Relaxed structures: FePd2PtNi4

A uniaxial stress strained FePd2PtNi4 along [001]. Positive strain is tensile. The atoms and the rest of the lattice relaxed, so that the only stress is the imposed one.

FePd2PtNi4 (P4mm), +0.75% uniaxial strain along [001], spin-polarized, relaxed in PBE (VASP):
{"group": "P4mm", "cell": {"a": 3.739, "c": 7.365}, "sites": [["Fe", "1a", 0, 0, 0.5186], ["Ni", "1b", 0.5, 0.5, 0.5152], ["Ni", "1b", 0.5, 0.5, 0.9826], ["Ni", "2c", 0, 0.5, 0.7394], ["Pd", "2c", 0, 0.5, 0.2616], ["Pt", "1a", 0, 0, 0.9816]]}

FePd2PtNi4 (P4mm), +0.75% uniaxial strain along [001], spin-polarized, relaxed in r2SCAN (VASP):
{"group": "P4mm", "cell": {"a": 3.716, "c": 7.289}, "sites": [["Fe", "1a", 0, 0, 0.5185], ["Ni", "1b", 0.5, 0.5, 0.515], ["Ni", "1b", 0.5, 0.5, 0.9824], ["Ni", "2c", 0, 0.5, 0.7395], ["Pd", "2c", 0, 0.5, 0.2622], ["Pt", "1a", 0, 0, 0.9808]]}

FePd2PtNi4 (P4mm), +1.5% uniaxial strain along [001], spin-polarized, relaxed in PBE (VASP):
{"group": "P4mm", "cell": {"a": 3.728, "c": 7.42}, "sites": [["Fe", "1a", 0, 0, 0.5184], ["Ni", "1b", 0.5, 0.5, 0.515], ["Ni", "1b", 0.5, 0.5, 0.9828], ["Ni", "2c", 0, 0.5, 0.7395], ["Pd", "2c", 0, 0.5, 0.2615], ["Pt", "1a", 0, 0, 0.9817]]}

FePd2PtNi4 (P4mm), +1.5% uniaxial strain along [001], spin-polarized, relaxed in r2SCAN (VASP):
{"group": "P4mm", "cell": {"a": 3.706, "c": 7.344}, "sites": [["Fe", "1a", 0, 0, 0.5184], ["Ni", "1b", 0.5, 0.5, 0.5148], ["Ni", "1b", 0.5, 0.5, 0.9824], ["Ni", "2c", 0, 0.5, 0.7396], ["Pd", "2c", 0, 0.5, 0.2621], ["Pt", "1a", 0, 0, 0.981]]}

FePd2PtNi4 (P4mm), +2.25% uniaxial strain along [001], spin-polarized, relaxed in PBE (VASP):
{"group": "P4mm", "cell": {"a": 3.718, "c": 7.475}, "sites": [["Fe", "1a", 0, 0, 0.5183], ["Ni", "1b", 0.5, 0.5, 0.5149], ["Ni", "1b", 0.5, 0.5, 0.9829], ["Ni", "2c", 0, 0.5, 0.7396], ["Pd", "2c", 0, 0.5, 0.2614], ["Pt", "1a", 0, 0, 0.9818]]}

FePd2PtNi4 (P4mm), +2.25% uniaxial strain along [001], spin-polarized, relaxed in r2SCAN (VASP):
{"group": "P4mm", "cell": {"a": 3.696, "c": 7.398}, "sites": [["Fe", "1a", 0, 0, 0.5182], ["Ni", "1b", 0.5, 0.5, 0.5147], ["Ni", "1b", 0.5, 0.5, 0.9824], ["Ni", "2c", 0, 0.5, 0.7398], ["Pd", "2c", 0, 0.5, 0.262], ["Pt", "1a", 0, 0, 0.9811]]}

FePd2PtNi4 (P4mm), +2.25% uniaxial strain along [001], other dimensions held, spin-polarized, relaxed in PBE (VASP):
{"group": "P4mm", "cell": {"a": 3.749, "c": 7.475}, "sites": [["Fe", "1a", 0, 0, 0.5183], ["Ni", "1b", 0.5, 0.5, 0.5149], ["Ni", "1b", 0.5, 0.5, 0.9828], ["Ni", "2c", 0, 0.5, 0.7397], ["Pd", "2c", 0, 0.5, 0.2615], ["Pt", "1a", 0, 0, 0.9815]]}

FePd2PtNi4 (P4mm), +2.25% uniaxial strain along [001], other dimensions held, spin-polarized, relaxed in r2SCAN (VASP):
{"group": "P4mm", "cell": {"a": 3.727, "c": 7.398}, "sites": [["Fe", "1a", 0, 0, 0.5182], ["Ni", "1b", 0.5, 0.5, 0.5147], ["Ni", "1b", 0.5, 0.5, 0.9823], ["Ni", "2c", 0, 0.5, 0.7398], ["Pd", "2c", 0, 0.5, 0.2621], ["Pt", "1a", 0, 0, 0.9808]]}
